Computed properties of ZrSbH3 (Cmcm)

ZrSbH3 was modelled from ZrSnH3 (Cmcm; itself made from ZrCoH3 by substitution) by replacing Sn by Pb, then replacing Pb by Sb.

PBE: plane-wave DFT (Quantum ESPRESSO), gave the structure
PET-OMat-S: machine-learned potential, relaxed for itself

Computing times, on virtual CPUs of a shared server
Method | k-points | One run
PBE (Quantum ESPRESSO) | 8×8×5 | 2.2 min on 2 CPUs
PET-OMat-S | n/a | under 1 s on 1 CPU
One run is the wall time to compute the 10-atom cell from scratch, at fixed geometry with those k-points, plus any analysis of its bands, orbitals and charges, which differs between methods.

A machine-learned potential finds that this structure, once disturbed, distorts and gains at least 34 meV per atom. The density of states is a broadened average over interpolated bands, and can be 20% or more from the value at the Fermi level itself.

The crystal is orthorhombic (Cmcm). Its primitive cell in POSCAR format:
ZrSbH3
1.0
1.9423 -5.4186 0
1.9423 5.4186 0
0 0 5.7582
H Zr Sb
6 2 2
Direct
0.4225 0.5775 0.75
0.309 0.691 0.4266
0.309 0.691 0.0734
0.691 0.309 0.9266
0.691 0.309 0.5734
0.5775 0.4225 0.25
0.7652 0.2348 0.25
0.2348 0.7652 0.75
0.9484 0.0516 0.75
0.0516 0.9484 0.25

Method | Formation energy (eV/atom) | Volume per atom (Å³) | Bulk modulus (GPa) | Density of states at E_F (states/eV per atom)
PBE | −0.151 | 12.12 | n/a | 0.23
PET-OMat-S | −0.155 | 12.04 | 74 | n/a

It has no band gap in PBE, and the states at the Fermi level are mainly Zr d.

At 0 K, PET-OMat-S finds it unstable, with imaginary vibration at the zone centre (down to 40i cm⁻¹).